Relaxed structures: Ag2HgSe2

In Ag2HgSe2, one Ag atom in 14 was replaced by Zn or Au. All runs used one cell of 35 atoms, in which the atoms and the lattice relaxed.

Ag2HgSe2 (P-1), relaxed in r2SCAN:
{"group": "P-1", "cell": {"a": 4.413, "b": 4.416, "c": 6.735, "alpha": 84.17, "beta": 84.16, "gamma": 85.71}, "sites": [["Ag", "1c", 0, 0.5, 0], ["Ag", "1d", 0.5, 0, 0], ["Hg", "1b", 0, 0, 0.5], ["Se", "2i", 0.3419, 0.3417, 0.2766]]}

Ag2HgSe2 (P-1), relaxed in PBEsol:
{"group": "P-1", "cell": {"a": 4.272, "b": 4.276, "c": 6.659, "alpha": 84.99, "beta": 84.94, "gamma": 87.02}, "sites": [["Ag", "1c", 0, 0.5, 0], ["Ag", "1d", 0.5, 0, 0], ["Hg", "1b", 0, 0, 0.5], ["Se", "2i", 0.3556, 0.3557, 0.2773]]}

Zn substituting for Ag in Ag2HgSe2 (P-1), 1 in 14, relaxed in r2SCAN:
{"group": "P-1", "cell": {"a": 9.545, "b": 9.743, "c": 10.586, "alpha": 86.98, "beta": 68.85, "gamma": 76.99}, "sites": [["Ag", "1b", 0, 0, 0.5], ["Ag", "2i", 0.1384, 0.7267, 0.7899], ["Ag", "2i", 0.1471, 0.2092, 0.2825], ["Ag", "2i", 0.2856, 0.9278, 0.5691], ["Ag", "2i", 0.2927, 0.4249, 0.0563], ["Ag", "2i", 0.4294, 0.6464, 0.8563], ["Ag", "2i", 0.4307, 0.1422, 0.3557], ["Hg", "1h", 0.5, 0.5, 0.5], ["Hg", "2i", 0.0864, 0.3695, 0.6355], ["Hg", "2i", 0.2205, 0.0651, 0.9255], ["Hg", "2i", 0.3511, 0.7841, 0.2218], ["Se", "2i", 0.0581, 0.0424, 0.1681], ["Se", "2i", 0.0783, 0.647, 0.1141], ["Se", "2i", 0.1856, 0.7625, 0.4633], ["Se", "2i", 0.2445, 0.3782, 0.3857], ["Se", "2i", 0.3203, 0.489, 0.7537], ["Se", "2i", 0.3784, 0.0924, 0.6825], ["Se", "2i", 0.4863, 0.193, 0.0205], ["Zn", "1c", 0, 0.5, 0]]}

Zn substituting for Ag in Ag2HgSe2 (P-1), 1 in 14, relaxed in PBEsol:
{"group": "P-1", "cell": {"a": 9.307, "b": 9.449, "c": 10.397, "alpha": 85.66, "beta": 68.75, "gamma": 77.17}, "sites": [["Ag", "1b", 0, 0, 0.5], ["Ag", "2i", 0.1402, 0.7236, 0.7881], ["Ag", "2i", 0.1459, 0.2103, 0.283], ["Ag", "2i", 0.2862, 0.928, 0.5693], ["Ag", "2i", 0.2879, 0.4247, 0.0605], ["Ag", "2i", 0.4296, 0.1427, 0.3559], ["Ag", "2i", 0.4298, 0.6448, 0.8571], ["Hg", "1h", 0.5, 0.5, 0.5], ["Hg", "2i", 0.0823, 0.3671, 0.637], ["Hg", "2i", 0.2199, 0.0634, 0.9259], ["Hg", "2i", 0.3531, 0.7847, 0.2212], ["Se", "2i", 0.053, 0.0373, 0.1743], ["Se", "2i", 0.0829, 0.6582, 0.1079], ["Se", "2i", 0.1837, 0.756, 0.4686], ["Se", "2i", 0.2448, 0.3855, 0.383], ["Se", "2i", 0.3216, 0.4797, 0.7565], ["Se", "2i", 0.382, 0.0988, 0.6777], ["Se", "2i", 0.4812, 0.187, 0.0275], ["Zn", "1c", 0, 0.5, 0]]}

Au substituting for Ag in Ag2HgSe2 (P-1), 1 in 14, relaxed in r2SCAN:
{"group": "P-1", "cell": {"a": 9.583, "b": 9.927, "c": 10.526, "alpha": 88.32, "beta": 69.66, "gamma": 75.48}, "sites": [["Ag", "1b", 0, 0, 0.5], ["Ag", "2i", 0.1403, 0.7105, 0.7886], ["Ag", "2i", 0.1429, 0.2129, 0.2863], ["Ag", "2i", 0.2849, 0.9269, 0.5725], ["Ag", "2i", 0.2865, 0.4265, 0.0694], ["Ag", "2i", 0.4285, 0.1433, 0.3576], ["Ag", "2i", 0.4296, 0.641, 0.8567], ["Au", "1c", 0, 0.5, 0], ["Hg", "1h", 0.5, 0.5, 0.5], ["Hg", "2i", 0.0752, 0.3595, 0.642], ["Hg", "2i", 0.215, 0.0712, 0.9285], ["Hg", "2i", 0.3576, 0.7863, 0.2152], ["Se", "2i", 0.052, 0.0531, 0.1689], ["Se", "2i", 0.0841, 0.6588, 0.1156], ["Se", "2i", 0.1948, 0.766, 0.4549], ["Se", "2i", 0.233, 0.3767, 0.3999], ["Se", "2i", 0.3408, 0.4789, 0.7397], ["Se", "2i", 0.3754, 0.0899, 0.6872], ["Se", "2i", 0.4845, 0.1943, 0.0263]]}

Au substituting for Ag in Ag2HgSe2 (P-1), 1 in 14, relaxed in PBEsol:
{"group": "P-1", "cell": {"a": 9.354, "b": 9.59, "c": 10.361, "alpha": 86.71, "beta": 69.19, "gamma": 76.18}, "sites": [["Ag", "1b", 0, 0, 0.5], ["Ag", "2i", 0.1403, 0.7117, 0.7876], ["Ag", "2i", 0.1439, 0.2123, 0.2854], ["Ag", "2i", 0.2848, 0.9267, 0.5733], ["Ag", "2i", 0.2865, 0.4271, 0.0703], ["Ag", "2i", 0.4279, 0.143, 0.3584], ["Ag", "2i", 0.429, 0.641, 0.8564], ["Au", "1c", 0, 0.5, 0], ["Hg", "1h", 0.5, 0.5, 0.5], ["Hg", "2i", 0.0745, 0.3593, 0.6412], ["Hg", "2i", 0.2154, 0.0705, 0.9284], ["Hg", "2i", 0.3582, 0.7861, 0.2154], ["Se", "2i", 0.0485, 0.046, 0.1747], ["Se", "2i", 0.0884, 0.6657, 0.1106], ["Se", "2i", 0.1911, 0.7599, 0.461], ["Se", "2i", 0.2369, 0.383, 0.3935], ["Se", "2i", 0.3357, 0.4729, 0.7452], ["Se", "2i", 0.3796, 0.0964, 0.6814], ["Se", "2i", 0.4809, 0.1884, 0.0322]]}
